Relaxed structures: Au2O3

Films of Au2O3 with (010) faces were cut to different thicknesses. Each has the bulk's composition, and bare surfaces. The in-plane lattice was held at the bulk's, and all atoms relaxed.

The (010) surface of Au2O3 (Fdd2), 6.4 Å film, relaxed in PBEsol (Quantum ESPRESSO):
10
Lattice="3.9214 0 0 -1.9607 5.2365 0 0 0 18.3103" pbc="T T F"
O 1.405 2.664 6.568
Au 2.834 1.416 7.058
O 0.246 0.006 7.334
Au 1.011 3.849 8.059
O -0.371 2.537 8.715
O 0.61 5.155 9.596
Au 0.031 1.231 10.252
O 1.226 2.624 10.976
Au -0.107 4.035 11.253
O 0.425 0.046 11.742

The (010) surface of Au2O3 (Fdd2), 9.6 Å film, relaxed in PBEsol (Quantum ESPRESSO):
15
Lattice="3.9214 0 0 -1.9607 5.2365 0 0 0 21.5142" pbc="T T F"
O 1.328 2.644 6.559
Au 2.745 1.375 7.052
O -1.779 5.236 7.413
Au 0.963 3.807 8.076
O -0.424 2.478 8.699
O 0.637 5.069 9.695
Au 0.107 1.22 10.187
O 1.361 2.618 10.757
Au 0.107 4.016 11.327
O 0.637 0.167 11.819
O -0.424 2.758 12.815
Au 0.963 1.429 13.438
O 2.142 0.001 14.101
Au -1.176 3.862 14.462
O 1.328 2.593 14.955

The (010) surface of Au2O3 (Fdd2), 12.8 Å film, relaxed in PBEsol (Quantum ESPRESSO):
20
Lattice="3.9214 0 0 -1.9607 5.2365 0 0 0 24.7181" pbc="T T F"
O 1.282 2.66 6.556
Au 2.7 1.392 7.051
O 0.139 0.02 7.419
Au 0.922 3.824 8.074
O -0.465 2.499 8.701
O 0.603 5.08 9.696
Au 0.075 1.241 10.182
O 1.337 2.623 10.776
Au 0.099 4.034 11.341
O 0.619 0.192 11.811
O -0.361 2.81 12.908
Au 1.079 1.416 13.377
O 2.318 0.004 13.943
Au -0.905 3.859 14.537
O 1.583 2.462 15.022
O -1.446 5.118 16.017
Au 1.902 1.206 16.644
O -0.841 2.638 17.3
Au 1.72 4.011 17.667
O 2.262 0.041 18.162
